Magnetic moments of Ca2FeAlO5 (Ima2)

The starting structure is Materials Project mp-1257214.

VASP relaxed the atoms and the lattice in PBE+U, with PBE PAW potentials (O, Al, Ca_pv, Fe_pv), a 520 eV cutoff, Gaussian smearing of 0.05 eV, U = 5.3 eV on Fe d and 4×4×4 k-points along the computed cell's own vectors. r2SCAN was run once at that geometry, with no U, from the same starting spins. The spins are collinear and spin–orbit coupling is left out, so no moment has an orbital part. An atom's moment is the part within a sphere round it, so the atoms' moments needn't add up to the cell's. In a test, such moments on V to Ni lay typically 0.2 to 0.4 μB from measured ordered moments. In a test, a search of spin orders like the one below ended with antiparallel spins for three in four known antiferromagnets, and with parallel ones for seven in eight ferromagnets.

Computing times, on virtual CPUs of a shared server
Method | k-points | Work | Runs | Total CPU time
PBE+U (VASP) | 4×4×4 | 1 cell of 18 atoms, relaxed | 5 | 46 min
r2SCAN (VASP) | 4×4×4 | 1 cell of 18 atoms, fixed geometry | 1 | 27 min
A total includes any relaxation, mostly from another method's geometry, and further runs for band edges, spin states, other properties or references, whose cells and meshes can differ.

The PBE+U formation energy is against the pure elements, each relaxed by the same method but with no U on Fe. It includes the fitted corrections of Wang et al. (2021) that the Materials Project uses: −0.687 eV for each O and −2.256 eV for each Fe. In a test on known compounds, such values lay typically 0.05 eV per atom from measured enthalpies, and over 0.18 in one case of ten. It doesn't show whether the crystal is stable against other compounds.

The crystal is orthorhombic (Ima2). Its 18-atom cell in JSON:
{"lattice_angstrom": [[0.0, 0.0, 5.4077], [0.0, 5.6684, 0.0], [-7.2349, 2.8342, 2.7039]], "species": ["O", "O", "O", "O", "O", "O", "O", "O", "O", "O", "Al", "Al", "Ca", "Ca", "Ca", "Ca", "Fe", "Fe"], "fractional": [[0.6168, 0.8979, 0.5], [0.1168, 0.1021, 0.5], [0.6149, 0.219, 0.7072], [0.3221, 0.781, 0.2928], [0.1149, 0.5739, 0.7072], [0.8221, 0.4261, 0.2928], [0.2327, 0.2391, 0.0293], [0.262, 0.7609, 0.9707], [0.762, 0.7684, 0.9707], [0.7327, 0.2316, 0.0293], [0.2873, 0.826, 0.5], [0.7873, 0.174, 0.5], [0.1162, 0.1414, 0.7806], [0.3968, 0.4221, 0.2194], [0.8968, 0.8586, 0.2194], [0.6162, 0.5779, 0.7806], [0.4957, 0.0, 0.0], [0.9957, 0.5, 0.0]]}

Spin moments in μB, in the same order of atoms:
PBE+U: 0.00 0.00 0.05 0.05 −0.05 −0.05 −0.01 −0.01 0.01 0.01 0.00 0.00 0.00 0.00 0.00 0.00 4.21 −4.21
r2SCAN: 0.00 0.00 0.07 0.07 −0.07 −0.07 −0.01 −0.01 0.01 0.01 0.00 0.00 0.00 0.00 0.00 0.00 4.00 −4.00

Property | Method and value
Net spin moment of the 18-atom cell | PBE+U gives 0.00 μB, r2SCAN gives 0.00 μB
Formation energy | PBE+U gives −2.958 eV/atom
Volume | PBE+U gives 12.32 Å³ per atom

In PBE+U the state given has antiparallel spins that cancel, and a gap at the computed k-points. Its spins started with sizes of 5 μB on Fe. The crystal was first relaxed from a start with parallel spins, and one other pattern of signs was then tried at that geometry. That lay 186 meV per atom of Fe below the first state, so it was relaxed in its turn and is the one given. The first had parallel spins, with a net moment of 10.00 μB for this cell. An order that wasn't tried may lie lower. The relaxation kept the symmetry of the atoms and their starting spins. Any distortions of under 0.02 Å were then averaged out.